Relaxed structures: LaScY2O6

In LaScY2O6, every Sc atom was replaced by Al, Ti or Lu. Each began in the structure of LaScY2O6, and the atoms and the lattice relaxed within its symmetry.

LaAlY2O6 (P3m1), held on the lattice of LaScY2O6, relaxed in PBE (VASP):
{"group": "P3m1", "cell": {"a": 3.691, "c": 11.728}, "sites": [["Al", "1a", 0, 0, 0.3644], ["La", "1a", 0, 0, 0.8703], ["O", "1a", 0, 0, 0.2062], ["O", "1a", 0, 0, 0.6571], ["O", "1b", "1/3", "2/3", 0.0264], ["O", "1b", "1/3", "2/3", 0.4833], ["O", "1c", "2/3", "1/3", 0.3445], ["O", "1c", "2/3", "1/3", 0.8112], ["Y", "1c", "2/3", "1/3", 0.1434], ["Y", "1c", "2/3", "1/3", 0.5932]]}
